Relaxed structures: Ga2BC2

In Ga2BC2, every Ga atom was replaced by Ge or Pt. Each began in the structure of Ga2BC2, and the atoms and the lattice relaxed within its symmetry.

Ga2BC2 (I4/mmm), unstable to distortion according to a learned potential, relaxed in PBEsol (GPAW) (doubtful):
{"group": "I4/mmm", "cell": {"a": 3.265, "c": 10.205}, "sites": [["B", "2a", 0, 0, 0], ["C", "4e", 0, 0, 0.1409], ["Ga", "4e", 0, 0, 0.3473]]}
